Relaxed structures: SrNbO3

In SrNbO3, a fraction x of the Nb atoms was replaced by Zr. Every composition used one cell of 10 atoms with 2 of these sites, and the atoms and the lattice relaxed.

Sr2ZrNbO6 (Fm-3m), unstable to distortion according to a learned potential, relaxed in PBEsol (Quantum ESPRESSO):
{"group": "Fm-3m", "cell": {"a": 8.14}, "sites": [["Nb", "4a", 0, 0, 0], ["O", "24e", 0, 0, 0.2455], ["Sr", "8c", 0.25, 0.25, 0.25], ["Zr", "4b", 0, 0, 0.5]]}
